Relaxed structures: PdAu

The outermost plane of Pd on both faces of a (11-20) film of PdAu was replaced by Ni, Ag or Pt. The film has 12 atoms in its cell. They relaxed, at the in-plane lattice that an earlier step gave it.

A (11-20) film of PdAu, about 8 Å thick ({110} on the underlying cubic axes), relaxed in PBEsol (Quantum ESPRESSO):
12
Lattice="4.8515 -0.0001 0 -1.6393 4.6013 0 0 0 20.0503" pbc="T T F"
Au -0.82 2.301 6.532
Pd 2.426 0 6.609
Au 0 0 7.826
Pd 1.606 2.301 7.914
Pd 2.426 0 9.316
Au -0.82 2.301 9.339
Au 0 0 10.711
Pd 1.606 2.301 10.734
Pd 2.426 0 12.137
Au -0.82 2.301 12.224
Pd 1.606 2.301 13.441
Au 0 0 13.518

A (11-20) film of PdAu, about 8 Å thick ({110} on the underlying cubic axes), with Ni for the outermost Pd, spin-polarized, relaxed in PBEsol (Quantum ESPRESSO):
12
Lattice="4.8515 -0.0001 0 -1.6393 4.6013 0 0 0 19.9804" pbc="T T F"
Au -0.82 2.301 6.517
Ni 2.426 0 6.84
Au 0 0 7.748
Pd 1.606 2.301 7.818
Pd 2.426 0 9.298
Au -0.82 2.301 9.305
Au 0 0 10.676
Pd 1.606 2.301 10.683
Pd 2.426 0 12.163
Au -0.82 2.301 12.232
Ni 1.606 2.301 13.14
Au 0 0 13.464

A (11-20) film of PdAu, about 8 Å thick ({110} on the underlying cubic axes), with Ag for the outermost Pd, relaxed in PBEsol (Quantum ESPRESSO):
12
Lattice="4.8515 -0.0001 0 -1.6393 4.6013 0 0 0 19.9804" pbc="T T F"
Ag 2.426 0 6.438
Au -0.82 2.301 6.51
Au 0 0 7.787
Pd 1.606 2.301 7.875
Pd 2.426 0 9.265
Au -0.82 2.301 9.31
Au 0 0 10.671
Pd 1.606 2.301 10.715
Pd 2.426 0 12.105
Au -0.82 2.301 12.193
Au 0 0 13.47
Ag 1.606 2.301 13.543

A (11-20) film of PdAu, about 8 Å thick ({110} on the underlying cubic axes), with Pt for the outermost Pd, relaxed in PBEsol (Quantum ESPRESSO):
12
Lattice="4.8515 -0.0001 0 -1.6393 4.6013 0 0 0 19.9804" pbc="T T F"
Au -0.82 2.301 6.449
Pt 2.426 0 6.643
Au 0 0 7.791
Pd 1.606 2.301 7.839
Pd 2.426 0 9.302
Au -0.82 2.301 9.293
Au 0 0 10.688
Pd 1.606 2.301 10.678
Pd 2.426 0 12.142
Au -0.82 2.301 12.189
Pt 1.606 2.301 13.337
Au 0 0 13.532
